Relaxed structures: InGaPAs

In InGaPAs, every Ga atom was replaced by B or Al. Each began in the structure of InGaPAs, and the atoms and the lattice relaxed within its symmetry.

InGaPAs (Pmn21), relaxed in r2SCAN (VASP):
{"group": "Pmn2_1", "cell": {"a": 4.09, "b": 8.176, "c": 5.785}, "sites": [["As", "2a", 0, 0.8848, 0.7311], ["Ga", "2a", 0, 0.1235, 0.9901], ["In", "2a", 0, 0.6285, 0.009], ["P", "2a", 0, 0.366, 0.7698]]}

InGaPAs (Pmn21), relaxed in SCAN (VASP):
{"group": "Pmn2_1", "cell": {"a": 4.08, "b": 8.166, "c": 5.77}, "sites": [["As", "2a", 0, 0.8847, 0.7313], ["Ga", "2a", 0, 0.1235, 0.9898], ["In", "2a", 0, 0.6292, 0.0091], ["P", "2a", 0, 0.3666, 0.7698]]}

InBPAs (Pmn21), relaxed in r2SCAN (VASP):
{"group": "Pmn2_1", "cell": {"a": 3.719, "b": 7.625, "c": 5.346}, "sites": [["As", "2a", 0, 0.9092, 0.7016], ["B", "2a", 0, 0.1064, 0.9804], ["In", "2a", 0, 0.6382, 0.0051], ["P", "2a", 0, 0.3347, 0.8129]]}

InBPAs (Pmn21), relaxed in SCAN (VASP):
{"group": "Pmn2_1", "cell": {"a": 3.705, "b": 7.598, "c": 5.334}, "sites": [["As", "2a", 0, 0.9094, 0.7013], ["B", "2a", 0, 0.1064, 0.9807], ["In", "2a", 0, 0.6389, 0.0049], ["P", "2a", 0, 0.335, 0.8131]]}

InAlPAs (Pmn21), relaxed in SCAN (VASP):
{"group": "Pmn2_1", "cell": {"a": 4.087, "b": 8.153, "c": 5.772}, "sites": [["Al", "2a", 0, 0.1249, 0.9913], ["As", "2a", 0, 0.886, 0.7309], ["In", "2a", 0, 0.6296, 0.0086], ["P", "2a", 0, 0.3668, 0.7692]]}

InAlPAs (Pmn21), held on the lattice of InGaPAs, relaxed in r2SCAN (VASP):
{"group": "Pmn2_1", "cell": {"a": 4.09, "b": 8.176, "c": 5.785}, "sites": [["Al", "2a", 0, 0.1244, 0.9913], ["As", "2a", 0, 0.886, 0.7308], ["In", "2a", 0, 0.6291, 0.0081], ["P", "2a", 0, 0.3662, 0.7697]]}

InAlPAs (Pmn21), held on the lattice of InGaPAs, relaxed in PBEsol (VASP):
{"group": "Pmn2_1", "cell": {"a": 4.08, "b": 8.155, "c": 5.764}, "sites": [["Al", "2a", 0, 0.1251, 0.9912], ["As", "2a", 0, 0.8854, 0.7315], ["In", "2a", 0, 0.6289, 0.0085], ["P", "2a", 0, 0.3674, 0.7688]]}

InAlPAs (Pmn21), held on the lattice of InGaPAs, relaxed in SCAN (VASP):
{"group": "Pmn2_1", "cell": {"a": 4.079, "b": 8.169, "c": 5.771}, "sites": [["Al", "2a", 0, 0.1249, 0.9909], ["As", "2a", 0, 0.886, 0.7311], ["In", "2a", 0, 0.6296, 0.0083], ["P", "2a", 0, 0.3668, 0.7696]]}
